Relaxed structures from a DFT study of La on Ge's site in Ge (Fd-3m)

They can include metastable forms and reference structures, such as a clean host or a free molecule. Learned potentials proposed many of the starting structures, and made any amorphous part.

A periodic cell (Ge53La, charge -1), relaxed in r2SCAN:
54
Lattice="8.5147 -8.5147 0 8.5147 0 8.5147 0 -8.5147 8.5147" pbc="T T T"
Ge 4.959 -3.556 1.931
La 9.236 -7.793 1.954
Ge 7.04 -5.601 2.817
Ge 2.916 -1.474 2.817
Ge 9.167 -10.712 3.546
Ge 6.314 -7.861 3.546
Ge 3.572 -4.941 3.471
Ge 7.793 -9.234 4.947
Ge 4.89 -6.401 4.95
Ge 7.818 -3.475 4.949
Ge 5.043 -0.699 4.947
Ge 10.663 -6.369 4.962
Ge 2.113 -3.622 4.952
Ge 6.365 -10.663 6.342
Ge 12.07 -10.649 6.311
Ge 6.378 -4.96 6.31
Ge 9.279 -13.57 6.397
Ge 3.458 -7.751 6.396
Ge 9.225 -7.805 6.37
Ge 7.843 -12.081 7.697
Ge 4.947 -9.186 7.697
Ge 13.501 -6.431 7.685
Ge 4.968 -3.547 7.736
Ge 10.598 -3.528 7.686
Ge 10.66 -9.245 7.756
Ge 7.784 -6.37 7.755
Ge 1.897 -6.616 7.928
Ge 8.044 -0.47 7.937
Ge 6.435 -13.543 9.045
Ge 3.485 -10.593 9.047
Ge 12.013 -13.527 9.058
Ge 14.955 -10.59 9.052
Ge 9.209 -10.652 9.174
Ge 6.377 -7.82 9.173
Ge 12.072 -7.79 9.166
Ge 9.238 -4.958 9.167
Ge 10.679 -12.071 10.54
Ge 13.499 -9.254 10.531
Ge 4.957 -6.35 10.536
Ge 7.775 -3.531 10.533
Ge 7.794 -9.235 10.602
Ge 10.648 -6.381 10.594
Ge 14.921 -13.494 11.998
Ge 6.347 -10.685 11.982
Ge 12.052 -10.621 11.998
Ge 9.223 -7.806 12.019
Ge 12.141 -16.246 12.076
Ge 9.3 -13.408 12.076
Ge 13.485 -12.059 13.379
Ge 10.64 -9.222 13.444
Ge 7.807 -6.389 13.444
Ge 14.993 -16.38 14.912
Ge 12.091 -13.452 14.855
Ge 9.163 -10.551 14.915

A periodic cell (Ge53La, charge +1), relaxed in r2SCAN:
54
Lattice="8.5147 -8.5147 0 8.5147 0 8.5147 0 -8.5147 8.5147" pbc="T T T"
La 9.079 -7.598 1.923
Ge 2.513 -1.087 2.053
Ge 5.155 -3.733 2.302
Ge 7.046 -5.623 2.562
Ge 9.274 -10.69 3.467
Ge 6.202 -7.768 3.577
Ge 3.497 -5.028 3.606
Ge 7.847 -9.176 4.834
Ge 10.599 -6.431 4.846
Ge 2.124 -3.558 4.981
Ge 4.991 -0.703 4.997
Ge 4.837 -6.423 5.117
Ge 7.836 -3.412 5.141
Ge 6.412 -10.625 6.23
Ge 9.216 -7.802 6.347
Ge 9.267 -13.569 6.364
Ge 12.074 -10.655 6.375
Ge 6.366 -4.956 6.394
Ge 3.44 -7.862 6.497
Ge 7.893 -11.99 7.632
Ge 13.424 -6.462 7.641
Ge 5.031 -9.266 7.741
Ge 10.645 -9.223 7.748
Ge 10.685 -3.617 7.745
Ge 7.803 -6.388 7.767
Ge 4.961 -3.548 7.818
Ge 1.885 -6.607 7.923
Ge 8.028 -0.459 7.957
Ge 6.413 -13.486 8.861
Ge 11.991 -13.56 9.092
Ge 3.833 -10.929 9.116
Ge 14.972 -10.576 9.092
Ge 9.223 -10.631 9.186
Ge 6.4 -7.827 9.192
Ge 12.053 -7.797 9.184
Ge 9.241 -4.984 9.192
Ge 10.657 -12.072 10.544
Ge 13.484 -9.241 10.541
Ge 4.953 -6.385 10.547
Ge 7.799 -3.536 10.545
Ge 7.819 -9.225 10.621
Ge 10.637 -6.404 10.619
Ge 12.12 -16.375 11.996
Ge 14.915 -13.496 11.961
Ge 12.056 -10.639 12.002
Ge 9.186 -13.29 12.118
Ge 6.449 -10.596 12.13
Ge 9.232 -7.817 12.062
Ge 13.496 -12.078 13.356
Ge 7.792 -6.376 13.422
Ge 10.658 -9.247 13.459
Ge 12.051 -13.505 14.751
Ge 14.997 -16.36 14.895
Ge 9.278 -10.527 15.035

A periodic cell (Ge53La, atomic moments summing to 0.6 μB), relaxed in r2SCAN:
54
Lattice="8.5147 -8.5147 0 8.5147 0 8.5147 0 -8.5147 8.5147" pbc="T T T"
La 8.947 -7.482 1.837
Ge 2.403 -0.972 2.013
Ge 5.123 -3.705 2.166
Ge 6.967 -5.538 2.902
Ge 9.28 -10.682 3.46
Ge 6.24 -7.84 3.627
Ge 3.527 -5 3.556
Ge 7.854 -9.239 4.885
Ge 10.667 -6.44 4.896
Ge 2.128 -3.567 4.946
Ge 4.996 -0.709 4.953
Ge 4.841 -6.422 5.083
Ge 7.837 -3.419 5.096
Ge 9.276 -13.55 6.342
Ge 6.409 -10.667 6.287
Ge 12.075 -10.654 6.347
Ge 9.232 -7.815 6.351
Ge 6.371 -4.957 6.377
Ge 3.442 -7.841 6.476
Ge 7.87 -12.065 7.682
Ge 5 -9.265 7.733
Ge 13.495 -6.454 7.683
Ge 10.684 -3.586 7.734
Ge 10.655 -9.238 7.757
Ge 7.808 -6.393 7.757
Ge 4.961 -3.543 7.798
Ge 1.885 -6.587 7.892
Ge 8.013 -0.457 7.914
Ge 6.51 -13.599 9.027
Ge 11.999 -13.554 9.085
Ge 3.759 -10.857 9.134
Ge 14.974 -10.578 9.085
Ge 9.221 -10.653 9.18
Ge 6.393 -7.831 9.174
Ge 12.072 -7.8 9.177
Ge 9.246 -4.977 9.173
Ge 4.954 -6.386 10.541
Ge 7.805 -3.533 10.539
Ge 10.664 -12.08 10.554
Ge 7.815 -9.233 10.604
Ge 13.495 -9.245 10.551
Ge 10.647 -6.398 10.601
Ge 12.112 -16.376 11.984
Ge 14.919 -13.497 11.954
Ge 12.062 -10.644 12.012
Ge 9.232 -7.815 12.036
Ge 6.419 -10.629 12.074
Ge 9.268 -13.335 12.165
Ge 13.504 -12.085 13.37
Ge 10.652 -9.241 13.449
Ge 7.799 -6.378 13.412
Ge 12.095 -13.505 14.808
Ge 14.98 -16.37 14.862
Ge 9.255 -10.534 15.007

A periodic cell (Ge53La, atomic moments summing to 0.6 μB), relaxed in r2SCAN:
54
Lattice="8.5147 -8.5147 0 8.5147 0 8.5147 0 -8.5147 8.5147" pbc="T T T"
La 9.234 -7.796 1.925
Ge 4.966 -3.55 2.053
Ge 7.178 -5.75 2.614
Ge 2.765 -1.335 2.613
Ge 3.549 -4.966 3.514
Ge 9.193 -10.758 3.571
Ge 6.269 -7.835 3.57
Ge 7.815 -9.213 4.916
Ge 10.638 -6.395 4.924
Ge 4.886 -6.39 4.999
Ge 2.125 -3.629 5.001
Ge 7.808 -3.464 5.004
Ge 5.052 -0.707 5.002
Ge 12.075 -10.655 6.348
Ge 6.38 -10.65 6.316
Ge 6.374 -4.955 6.349
Ge 9.259 -13.575 6.413
Ge 3.453 -7.771 6.411
Ge 9.225 -7.805 6.368
Ge 7.848 -12.05 7.701
Ge 4.977 -9.182 7.7
Ge 13.475 -6.428 7.693
Ge 10.6 -3.555 7.695
Ge 10.656 -9.236 7.76
Ge 7.792 -6.375 7.76
Ge 4.967 -3.548 7.778
Ge 1.899 -6.614 7.926
Ge 8.04 -0.476 7.937
Ge 6.369 -13.465 9.032
Ge 3.564 -10.661 9.033
Ge 12.002 -13.54 9.079
Ge 14.964 -10.582 9.075
Ge 9.214 -10.64 9.183
Ge 6.389 -7.817 9.183
Ge 12.062 -7.79 9.178
Ge 9.237 -4.968 9.178
Ge 10.671 -12.068 10.544
Ge 13.49 -9.247 10.538
Ge 4.962 -6.359 10.542
Ge 7.781 -3.54 10.54
Ge 7.804 -9.226 10.611
Ge 10.643 -6.387 10.605
Ge 14.915 -13.492 12.003
Ge 6.381 -10.649 12.03
Ge 12.054 -10.627 12.003
Ge 9.224 -7.805 12.036
Ge 12.184 -16.286 12.093
Ge 9.261 -13.364 12.095
Ge 13.484 -12.06 13.382
Ge 10.645 -9.228 13.445
Ge 7.802 -6.384 13.445
Ge 12.074 -13.469 14.828
Ge 15.001 -16.357 14.931
Ge 9.186 -10.543 14.931

A periodic cell (Ge53La, charge -1), relaxed in r2SCAN:
54
Lattice="8.5147 -8.5147 0 8.5147 0 8.5147 0 -8.5147 8.5147" pbc="T T T"
La 8.9 -7.279 1.727
Ge 2.29 -0.817 1.926
Ge 5.098 -3.634 2.08
Ge 6.916 -5.432 3.126
Ge 9.341 -10.642 3.45
Ge 3.575 -4.966 3.526
Ge 6.344 -7.852 3.61
Ge 7.895 -9.259 4.897
Ge 10.732 -6.432 4.93
Ge 2.153 -3.553 4.915
Ge 5.025 -0.682 4.94
Ge 4.91 -6.402 5.032
Ge 7.859 -3.411 5.093
Ge 9.301 -13.509 6.325
Ge 6.438 -10.655 6.311
Ge 12.1 -10.641 6.335
Ge 3.497 -7.811 6.426
Ge 9.26 -7.808 6.36
Ge 6.393 -4.944 6.399
Ge 7.877 -12.071 7.706
Ge 5.006 -9.245 7.728
Ge 13.553 -6.414 7.724
Ge 10.706 -3.549 7.743
Ge 10.684 -9.231 7.769
Ge 1.931 -6.565 7.823
Ge 7.834 -6.383 7.773
Ge 4.977 -3.52 7.808
Ge 8.043 -0.429 7.903
Ge 6.553 -13.583 9.133
Ge 12.018 -13.545 9.088
Ge 15.003 -10.561 9.088
Ge 3.714 -10.765 9.163
Ge 9.241 -10.648 9.189
Ge 6.402 -7.817 9.178
Ge 12.11 -7.786 9.182
Ge 9.27 -4.951 9.178
Ge 10.678 -12.082 10.576
Ge 7.825 -9.224 10.608
Ge 13.534 -9.231 10.566
Ge 4.96 -6.381 10.559
Ge 10.675 -6.38 10.599
Ge 7.841 -3.501 10.555
Ge 14.941 -13.477 11.949
Ge 12.112 -16.389 11.982
Ge 12.094 -10.637 12.012
Ge 9.251 -7.796 12.029
Ge 6.42 -10.634 12.062
Ge 9.316 -13.361 12.205
Ge 13.531 -12.074 13.389
Ge 10.675 -9.228 13.434
Ge 7.817 -6.359 13.414
Ge 12.133 -13.49 14.849
Ge 14.995 -16.347 14.866
Ge 9.275 -10.514 15.002

A periodic cell (Ge53La, charge -1, atomic moments summing to 1.1 μB), relaxed in r2SCAN:
54
Lattice="8.5147 -8.5147 0 8.5147 0 8.5147 0 -8.5147 8.5147" pbc="T T T"
La 8.902 -7.343 1.814
Ge 2.359 -0.892 1.95
Ge 5.212 -3.747 2.113
Ge 7.009 -5.529 2.998
Ge 9.305 -10.63 3.451
Ge 3.57 -4.96 3.54
Ge 6.258 -7.832 3.695
Ge 7.874 -9.225 4.908
Ge 10.698 -6.421 4.915
Ge 2.15 -3.533 4.921
Ge 5.011 -0.687 4.932
Ge 4.855 -6.388 5.098
Ge 7.854 -3.374 5.132
Ge 9.295 -13.511 6.315
Ge 6.427 -10.644 6.303
Ge 12.098 -10.631 6.343
Ge 9.259 -7.8 6.365
Ge 6.379 -4.922 6.399
Ge 3.46 -7.824 6.473
Ge 7.868 -12.066 7.682
Ge 5.004 -9.252 7.742
Ge 13.541 -6.408 7.679
Ge 10.711 -3.551 7.744
Ge 10.686 -9.222 7.772
Ge 7.829 -6.37 7.763
Ge 4.976 -3.508 7.827
Ge 1.873 -6.576 7.86
Ge 8.06 -0.376 7.911
Ge 6.705 -13.754 9.022
Ge 11.991 -13.545 9.081
Ge 15.012 -10.522 9.079
Ge 3.775 -10.833 9.177
Ge 9.231 -10.647 9.169
Ge 6.406 -7.81 9.175
Ge 12.114 -7.765 9.165
Ge 9.267 -4.945 9.177
Ge 4.959 -6.365 10.542
Ge 7.827 -3.491 10.541
Ge 10.657 -12.077 10.568
Ge 7.831 -9.22 10.599
Ge 13.536 -9.199 10.561
Ge 10.68 -6.371 10.594
Ge 14.93 -13.463 11.943
Ge 12.106 -16.362 11.97
Ge 12.087 -10.623 11.989
Ge 9.256 -7.791 12.021
Ge 6.429 -10.628 12.063
Ge 9.301 -13.3 12.255
Ge 13.513 -12.058 13.378
Ge 10.679 -9.224 13.433
Ge 7.814 -6.352 13.394
Ge 14.995 -16.347 14.847
Ge 12.11 -13.487 14.826
Ge 9.287 -10.492 15.025

A periodic cell (Ge127La, charge -1), relaxed in r2SCAN:
128
Lattice="11.353 -11.353 0 11.353 0 11.353 0 -11.353 11.353" pbc="T T T"
La 11.688 -10.125 1.716
Ge 2.241 -0.833 1.977
Ge 7.827 -6.402 2.09
Ge 5.034 -3.601 2.153
Ge 9.706 -8.272 3.096
Ge 12.14 -13.485 3.514
Ge 9.15 -10.682 3.636
Ge 6.384 -7.797 3.56
Ge 3.557 -4.977 3.563
Ge 10.691 -12.085 4.955
Ge 13.516 -9.261 4.963
Ge 4.966 -6.392 4.981
Ge 2.14 -3.556 4.976
Ge 7.818 -3.534 4.987
Ge 4.977 -0.711 4.981
Ge 7.73 -9.238 5.057
Ge 10.651 -6.275 5.091
Ge 12.072 -16.321 6.386
Ge 9.238 -13.484 6.376
Ge 14.906 -13.484 6.399
Ge 12.067 -10.641 6.402
Ge 3.554 -7.812 6.405
Ge 9.214 -7.794 6.428
Ge 6.389 -4.963 6.401
Ge 6.332 -10.655 6.468
Ge 10.653 -14.898 7.801
Ge 7.821 -12.067 7.804
Ge 13.487 -12.063 7.815
Ge 10.646 -9.22 7.821
Ge 16.328 -9.224 7.806
Ge 2.13 -6.386 7.798
Ge 7.798 -6.373 7.839
Ge 13.494 -6.392 7.806
Ge 4.971 -3.545 7.82
Ge 7.82 -0.7 7.808
Ge 4.925 -9.233 7.869
Ge 10.668 -3.474 7.895
Ge 12.112 -19.176 9.22
Ge 9.236 -16.319 9.219
Ge 14.9 -16.324 9.232
Ge 6.407 -13.484 9.22
Ge 12.067 -13.484 9.238
Ge 17.751 -13.476 9.232
Ge 9.226 -10.642 9.238
Ge 14.909 -10.642 9.234
Ge 12.068 -7.799 9.237
Ge 9.227 -4.947 9.248
Ge 3.501 -10.636 9.278
Ge 6.374 -7.8 9.252
Ge 10.68 -17.739 10.603
Ge 7.817 -14.903 10.637
Ge 4.981 -12.069 10.63
Ge 10.647 -12.062 10.649
Ge 19.171 -9.251 10.607
Ge 13.489 -9.222 10.645
Ge 16.329 -6.388 10.639
Ge 13.494 -3.557 10.633
Ge 13.484 -14.906 10.653
Ge 16.332 -12.057 10.65
Ge 1.965 -9.372 10.698
Ge 7.802 -9.224 10.653
Ge 4.952 -6.386 10.667
Ge 10.65 -6.376 10.65
Ge 7.813 -3.529 10.666
Ge 10.802 -0.507 10.77
Ge 9.279 -19.2 12
Ge 14.848 -19.217 11.991
Ge 3.668 -13.598 12.042
Ge 20.64 -13.429 11.994
Ge 6.408 -16.334 12.051
Ge 12.055 -16.323 12.074
Ge 17.738 -16.312 12.067
Ge 9.227 -13.484 12.071
Ge 14.906 -13.478 12.069
Ge 6.381 -10.648 12.073
Ge 12.066 -10.639 12.072
Ge 17.75 -10.631 12.072
Ge 9.23 -7.802 12.068
Ge 14.909 -7.803 12.068
Ge 12.071 -4.959 12.074
Ge 13.5 -17.75 13.46
Ge 10.643 -14.897 13.493
Ge 16.32 -14.896 13.49
Ge 7.81 -12.06 13.484
Ge 13.487 -12.061 13.485
Ge 19.174 -12.083 13.454
Ge 4.94 -9.222 13.465
Ge 10.649 -9.219 13.488
Ge 16.322 -9.218 13.489
Ge 7.806 -6.381 13.478
Ge 13.489 -6.384 13.482
Ge 10.647 -3.518 13.467
Ge 14.904 -22.07 14.863
Ge 17.732 -19.166 14.886
Ge 9.217 -16.31 14.918
Ge 14.896 -16.32 14.91
Ge 20.591 -16.309 14.887
Ge 6.404 -13.479 14.922
Ge 12.065 -13.476 14.912
Ge 17.744 -13.472 14.909
Ge 9.23 -10.644 14.91
Ge 14.903 -10.639 14.91
Ge 12.072 -7.801 14.91
Ge 12.106 -19.043 15.042
Ge 16.328 -17.739 16.31
Ge 13.485 -14.893 16.329
Ge 19.166 -14.901 16.308
Ge 10.65 -12.058 16.332
Ge 16.321 -12.057 16.328
Ge 7.802 -9.221 16.313
Ge 13.483 -9.225 16.33
Ge 10.645 -6.379 16.314
Ge 17.748 -21.998 17.746
Ge 14.915 -19.163 17.735
Ge 20.582 -19.16 17.734
Ge 17.747 -16.319 17.738
Ge 14.903 -13.475 17.748
Ge 12.085 -16.237 17.843
Ge 9.24 -13.479 17.766
Ge 12.063 -10.637 17.759
Ge 19.165 -17.74 19.151
Ge 16.329 -14.901 19.153
Ge 13.483 -12.064 19.172
Ge 10.636 -9.215 19.168
Ge 20.613 -22.041 20.596
Ge 17.749 -19.161 20.578
Ge 14.911 -16.331 20.573
Ge 12.058 -13.397 20.675

A periodic cell (Ge127La, charge +1), relaxed in r2SCAN:
128
Lattice="11.353 -11.353 0 11.353 0 11.353 0 -11.353 11.353" pbc="T T T"
La 11.922 -10.497 1.854
Ge 7.818 -6.395 2.143
Ge 5.013 -3.589 2.153
Ge 2.529 -1.111 2.264
Ge 9.969 -8.551 2.615
Ge 12.073 -13.543 3.557
Ge 9.078 -10.633 3.628
Ge 6.358 -7.802 3.558
Ge 3.534 -4.97 3.553
Ge 13.456 -9.252 4.949
Ge 10.666 -12.037 4.953
Ge 4.956 -6.378 4.973
Ge 2.135 -3.578 5.016
Ge 7.801 -3.536 4.973
Ge 5.002 -0.716 5.02
Ge 7.697 -9.205 5.069
Ge 10.625 -6.279 5.072
Ge 12.05 -16.344 6.411
Ge 9.216 -13.48 6.357
Ge 14.901 -13.482 6.404
Ge 12.055 -10.637 6.414
Ge 3.542 -7.805 6.393
Ge 9.204 -7.785 6.41
Ge 6.381 -4.96 6.389
Ge 6.318 -10.653 6.467
Ge 10.648 -14.879 7.786
Ge 7.815 -12.061 7.799
Ge 13.483 -12.064 7.816
Ge 10.629 -9.209 7.815
Ge 16.299 -9.226 7.787
Ge 2.129 -6.402 7.818
Ge 7.79 -6.371 7.825
Ge 13.482 -6.397 7.798
Ge 4.97 -3.549 7.818
Ge 7.826 -0.708 7.819
Ge 4.913 -9.216 7.86
Ge 10.634 -3.491 7.86
Ge 12.106 -19.207 9.246
Ge 9.218 -16.298 9.199
Ge 14.897 -16.324 9.231
Ge 6.403 -13.493 9.21
Ge 12.054 -13.477 9.233
Ge 17.746 -13.477 9.23
Ge 9.219 -10.64 9.233
Ge 14.896 -10.634 9.231
Ge 6.368 -7.794 9.239
Ge 12.06 -7.799 9.232
Ge 9.213 -4.949 9.238
Ge 3.476 -10.608 9.278
Ge 10.699 -17.691 10.57
Ge 7.812 -14.901 10.647
Ge 13.485 -14.893 10.637
Ge 10.642 -12.053 10.647
Ge 16.316 -12.062 10.635
Ge 5.002 -12.024 10.589
Ge 19.111 -9.278 10.572
Ge 7.802 -9.212 10.64
Ge 13.474 -9.222 10.645
Ge 10.635 -6.379 10.639
Ge 16.32 -6.391 10.647
Ge 13.446 -3.582 10.589
Ge 4.957 -6.379 10.661
Ge 7.798 -3.539 10.66
Ge 1.951 -9.378 10.767
Ge 10.795 -0.535 10.774
Ge 9.154 -19.085 11.864
Ge 3.698 -13.63 11.903
Ge 14.85 -19.205 11.984
Ge 20.62 -13.433 11.986
Ge 6.399 -16.333 12.063
Ge 12.06 -16.3 12.065
Ge 17.731 -16.312 12.071
Ge 9.225 -13.476 12.066
Ge 14.896 -13.473 12.065
Ge 6.395 -10.642 12.065
Ge 12.06 -10.639 12.072
Ge 17.719 -10.638 12.067
Ge 9.223 -7.799 12.064
Ge 14.894 -7.804 12.066
Ge 12.062 -4.972 12.066
Ge 13.504 -17.73 13.436
Ge 19.148 -12.082 13.438
Ge 4.963 -9.199 13.439
Ge 10.618 -3.542 13.441
Ge 10.646 -14.886 13.483
Ge 16.314 -14.891 13.48
Ge 7.813 -12.055 13.482
Ge 13.48 -12.057 13.484
Ge 10.64 -9.217 13.481
Ge 16.305 -9.223 13.484
Ge 7.802 -6.382 13.473
Ge 13.475 -6.391 13.482
Ge 14.968 -22.013 14.908
Ge 17.737 -19.16 14.893
Ge 9.227 -16.292 14.912
Ge 14.892 -16.312 14.908
Ge 20.579 -16.317 14.893
Ge 6.393 -13.467 14.909
Ge 12.062 -13.473 14.911
Ge 17.732 -13.47 14.911
Ge 9.227 -10.638 14.909
Ge 14.894 -10.64 14.913
Ge 12.06 -7.806 14.91
Ge 12.053 -19.014 14.979
Ge 16.324 -17.733 16.299
Ge 13.476 -14.893 16.328
Ge 19.151 -14.906 16.299
Ge 10.646 -12.053 16.325
Ge 16.31 -12.055 16.33
Ge 7.804 -9.218 16.313
Ge 13.474 -9.225 16.328
Ge 10.638 -6.384 16.314
Ge 14.898 -19.153 17.708
Ge 20.577 -19.159 17.738
Ge 17.735 -16.318 17.737
Ge 9.227 -13.473 17.744
Ge 14.894 -13.476 17.75
Ge 17.764 -21.982 17.767
Ge 12.073 -16.25 17.821
Ge 12.059 -10.64 17.759
Ge 19.157 -17.737 19.145
Ge 16.32 -14.901 19.147
Ge 13.48 -12.061 19.174
Ge 10.636 -9.216 19.167
Ge 20.628 -22.04 20.603
Ge 17.718 -19.15 20.554
Ge 14.912 -16.338 20.562
Ge 12.026 -13.409 20.635

A periodic cell (Ge127La, atomic moments summing to 0.6 μB), relaxed in r2SCAN:
128
Lattice="11.353 -11.353 0 11.353 0 11.353 0 -11.353 11.353" pbc="T T T"
La 11.757 -10.301 1.824
Ge 2.364 -0.944 2.047
Ge 7.863 -6.441 2.144
Ge 5.051 -3.629 2.169
Ge 9.785 -8.36 2.916
Ge 12.12 -13.5 3.521
Ge 6.37 -7.811 3.579
Ge 3.547 -4.98 3.571
Ge 9.099 -10.662 3.661
Ge 10.69 -12.064 4.956
Ge 13.489 -9.271 4.957
Ge 4.963 -6.39 4.994
Ge 2.137 -3.56 4.997
Ge 7.813 -3.54 4.996
Ge 4.984 -0.717 5
Ge 7.7 -9.231 5.091
Ge 10.648 -6.274 5.099
Ge 12.063 -16.333 6.399
Ge 9.233 -13.48 6.368
Ge 14.906 -13.485 6.407
Ge 12.065 -10.643 6.414
Ge 3.55 -7.818 6.412
Ge 9.215 -7.796 6.426
Ge 6.389 -4.967 6.411
Ge 6.315 -10.664 6.491
Ge 10.651 -14.893 7.795
Ge 7.821 -12.072 7.81
Ge 13.488 -12.067 7.822
Ge 10.643 -9.221 7.826
Ge 16.317 -9.23 7.796
Ge 2.132 -6.397 7.813
Ge 7.801 -6.381 7.844
Ge 13.494 -6.402 7.81
Ge 4.972 -3.549 7.829
Ge 7.824 -0.711 7.818
Ge 4.911 -9.237 7.892
Ge 10.661 -3.486 7.897
Ge 12.12 -19.2 9.241
Ge 9.235 -16.317 9.215
Ge 14.899 -16.326 9.237
Ge 6.414 -13.496 9.223
Ge 12.061 -13.484 9.237
Ge 17.749 -13.478 9.239
Ge 9.225 -10.647 9.241
Ge 14.906 -10.64 9.236
Ge 12.067 -7.805 9.242
Ge 3.482 -10.635 9.309
Ge 6.373 -7.803 9.258
Ge 9.225 -4.953 9.256
Ge 10.699 -17.723 10.59
Ge 13.482 -14.903 10.649
Ge 4.999 -12.064 10.624
Ge 16.325 -12.06 10.65
Ge 19.15 -9.275 10.589
Ge 13.487 -3.581 10.623
Ge 7.819 -14.916 10.651
Ge 10.647 -12.064 10.653
Ge 7.804 -9.227 10.656
Ge 13.485 -9.227 10.652
Ge 4.954 -6.386 10.672
Ge 10.648 -6.383 10.656
Ge 16.337 -6.398 10.651
Ge 7.808 -3.536 10.671
Ge 1.947 -9.382 10.765
Ge 10.805 -0.52 10.784
Ge 9.264 -19.192 11.926
Ge 14.852 -19.215 11.999
Ge 3.717 -13.651 11.989
Ge 20.635 -13.435 11.999
Ge 6.431 -16.364 12.071
Ge 12.061 -16.318 12.077
Ge 17.735 -16.314 12.075
Ge 9.228 -13.487 12.074
Ge 14.9 -13.479 12.069
Ge 6.388 -10.65 12.079
Ge 12.065 -10.645 12.078
Ge 17.74 -10.636 12.075
Ge 9.228 -7.808 12.073
Ge 14.907 -7.808 12.073
Ge 12.071 -4.969 12.079
Ge 13.505 -17.745 13.459
Ge 10.648 -14.896 13.495
Ge 16.316 -14.895 13.492
Ge 7.813 -12.065 13.489
Ge 13.485 -12.065 13.491
Ge 19.165 -12.083 13.454
Ge 4.953 -9.215 13.466
Ge 10.646 -9.225 13.492
Ge 16.317 -9.227 13.495
Ge 7.805 -6.385 13.481
Ge 13.487 -6.393 13.49
Ge 10.636 -3.533 13.466
Ge 14.925 -22.055 14.875
Ge 17.738 -19.166 14.897
Ge 9.231 -16.301 14.933
Ge 14.897 -16.32 14.917
Ge 20.585 -16.317 14.897
Ge 6.402 -13.48 14.925
Ge 12.065 -13.479 14.919
Ge 17.74 -13.474 14.916
Ge 9.23 -10.648 14.915
Ge 14.899 -10.645 14.918
Ge 12.069 -7.809 14.916
Ge 12.084 -19.025 15.027
Ge 16.328 -17.741 16.313
Ge 13.483 -14.896 16.337
Ge 19.162 -14.904 16.312
Ge 10.651 -12.061 16.338
Ge 16.317 -12.062 16.338
Ge 7.808 -9.223 16.32
Ge 13.481 -9.231 16.337
Ge 10.643 -6.387 16.319
Ge 14.904 -19.166 17.721
Ge 20.586 -19.165 17.745
Ge 17.746 -16.323 17.744
Ge 17.758 -21.997 17.756
Ge 12.086 -16.245 17.848
Ge 9.241 -13.483 17.768
Ge 14.902 -13.482 17.759
Ge 12.067 -10.647 17.768
Ge 19.166 -17.745 19.154
Ge 16.33 -14.907 19.161
Ge 13.487 -12.069 19.187
Ge 10.644 -9.222 19.176
Ge 20.627 -22.052 20.599
Ge 17.739 -19.166 20.569
Ge 14.92 -16.347 20.574
Ge 12.055 -13.408 20.674

A periodic cell (Ge53La, charge +1), relaxed in HSE06:
54
Lattice="8.5147 -8.5147 0 8.5147 0 8.5147 0 -8.5147 8.5147" pbc="T T T"
La 9.08 -7.605 1.952
Ge 2.52 -1.093 2.047
Ge 5.148 -3.727 2.28
Ge 7.057 -5.633 2.567
Ge 9.277 -10.685 3.47
Ge 6.203 -7.776 3.583
Ge 3.502 -5.028 3.593
Ge 7.856 -9.169 4.838
Ge 10.591 -6.44 4.847
Ge 2.128 -3.563 4.979
Ge 4.996 -0.709 4.99
Ge 4.835 -6.419 5.113
Ge 7.833 -3.409 5.134
Ge 6.41 -10.618 6.227
Ge 9.266 -13.565 6.375
Ge 12.075 -10.655 6.372
Ge 9.215 -7.799 6.359
Ge 6.37 -4.958 6.385
Ge 3.441 -7.865 6.498
Ge 7.892 -11.976 7.638
Ge 13.41 -6.463 7.643
Ge 5.039 -9.254 7.743
Ge 10.648 -9.224 7.747
Ge 10.672 -3.627 7.745
Ge 7.798 -6.385 7.77
Ge 4.963 -3.551 7.81
Ge 1.887 -6.609 7.927
Ge 8.03 -0.461 7.957
Ge 6.409 -13.486 8.863
Ge 11.992 -13.561 9.087
Ge 3.831 -10.928 9.091
Ge 14.975 -10.578 9.086
Ge 9.227 -10.626 9.191
Ge 6.402 -7.822 9.199
Ge 12.049 -7.799 9.189
Ge 9.234 -4.986 9.199
Ge 10.663 -12.07 10.542
Ge 13.485 -9.246 10.539
Ge 7.822 -9.221 10.617
Ge 4.951 -6.382 10.55
Ge 10.634 -6.404 10.617
Ge 7.798 -3.533 10.55
Ge 12.115 -16.377 11.996
Ge 14.914 -13.497 11.971
Ge 12.058 -10.639 12.009
Ge 9.193 -13.289 12.12
Ge 6.452 -10.602 12.113
Ge 9.23 -7.814 12.061
Ge 13.497 -12.075 13.362
Ge 7.796 -6.378 13.428
Ge 10.653 -9.244 13.456
Ge 12.044 -13.503 14.745
Ge 14.993 -16.36 14.901
Ge 9.28 -10.53 15.036

A periodic cell (Ge53La, net moment 1 μB), relaxed in HSE06:
54
Lattice="8.5147 -8.5147 0 8.5147 0 8.5147 0 -8.5147 8.5147" pbc="T T T"
La 8.943 -7.491 1.871
Ge 2.404 -0.972 2.001
Ge 5.118 -3.702 2.151
Ge 6.975 -5.546 2.887
Ge 9.284 -10.669 3.461
Ge 3.533 -5 3.546
Ge 6.242 -7.841 3.626
Ge 7.862 -9.226 4.884
Ge 10.655 -6.449 4.893
Ge 2.13 -3.569 4.94
Ge 5.004 -0.71 4.945
Ge 4.838 -6.419 5.078
Ge 7.837 -3.418 5.091
Ge 6.411 -10.656 6.286
Ge 12.078 -10.654 6.341
Ge 9.276 -13.546 6.352
Ge 9.23 -7.813 6.363
Ge 6.377 -4.963 6.369
Ge 3.442 -7.843 6.478
Ge 7.868 -12.053 7.687
Ge 5.006 -9.253 7.737
Ge 13.48 -6.45 7.685
Ge 10.674 -3.594 7.738
Ge 10.66 -9.241 7.757
Ge 7.806 -6.39 7.764
Ge 4.966 -3.548 7.789
Ge 1.882 -6.592 7.897
Ge 8.019 -0.458 7.919
Ge 6.503 -13.595 9.024
Ge 11.998 -13.559 9.075
Ge 3.758 -10.857 9.118
Ge 14.979 -10.58 9.075
Ge 9.223 -10.65 9.185
Ge 6.395 -7.826 9.184
Ge 12.069 -7.801 9.182
Ge 9.241 -4.978 9.184
Ge 13.499 -9.25 10.546
Ge 4.949 -6.385 10.547
Ge 7.805 -3.528 10.548
Ge 10.669 -12.082 10.55
Ge 7.815 -9.232 10.605
Ge 10.646 -6.399 10.603
Ge 12.103 -16.38 11.985
Ge 14.918 -13.497 11.963
Ge 12.068 -10.647 12.015
Ge 9.23 -7.814 12.036
Ge 6.42 -10.639 12.063
Ge 9.268 -13.337 12.162
Ge 13.506 -12.084 13.379
Ge 10.652 -9.239 13.443
Ge 7.801 -6.381 13.421
Ge 12.084 -13.506 14.802
Ge 14.976 -16.372 14.875
Ge 9.261 -10.535 15.008
